MgSnS3 (P1)

MgSnS3 was modelled from MgTiO3 (Cm; itself made from Ga2O3 by substitution) by replacing O by S, then replacing Ti by Sn.

We optimised the atoms and lattice with plane-wave r2SCAN in VASP. We then ran G0W0@PBE (VASP) on the result. For comparison we relaxed it with PBEsol (VASP).

Computing times, on virtual CPUs of a shared Intel Xeon server
Method | k-points | One run
r2SCAN (VASP) | 7×4×3 | not given
r2SCAN (GPAW) | 7×4×3 | 4.3 min on 8 CPUs
PBEsol (VASP) | 7×4×3 | not given
mBJ (VASP) | 7×4×3 | not given
HSE06 (VASP) | 4×2×2 | not given
G0W0@PBE (VASP) | 3×2×1 | not given
One run is the wall time to compute the 10-atom cell from scratch, at fixed geometry with those k-points, plus any analysis of its bands, orbitals and charges, which differs between methods.

To within 0.02 Å, the relaxed crystal has the higher symmetry Cm. In a test of crystals so near a higher symmetry, about one in twenty had stopped over 1 meV per atom short of its minimum. The G0W0@PBE gap is rough, as its k-mesh is coarse. The formation energy's elemental references include the S8 molecule.

Method | Band gap (eV) | Formation energy (eV/atom) | Volume per atom (Å³) | Harmonic-mean electron mass (m_e)
r2SCAN | 1.22 | −0.830 | 22.14 | 0.993
G0W0@PBE | 1.70 | n/a | n/a | n/a
PBEsol | 0.87 | −0.717 | 21.66 | n/a

In r2SCAN the gap is indirect; the valence edge is mainly S p; the conduction edge is mainly S p and Sn s. Local-orbital LDA in the program CP2K has no result, as its relaxation didn't settle in 14 steps.

At 0 K, the machine-learned potential MACE-MPA-0 finds no imaginary vibration in a supercell of 80 atoms.

The crystal is triclinic (P1). Its primitive cell in fractional coordinates:
a, b, c = 3.705, 6.313, 9.675 Å; α, β, γ = 94.53°, 101.04°, 90°
S 0.4428 0.9477 0.8857
S 0.5534 0.4924 0.1068
S 0.8929 0.4836 0.7859
S 0.2203 0.3911 0.4407
S 0.1012 0.0203 0.2025
S 0.786 0.9026 0.5721
Mg 0.6869 0.1487 0.3739
Mg 0.9926 0.2222 0.985
Sn 0.3161 0.6635 0.6323
Sn 0.0077 0.7279 0.0152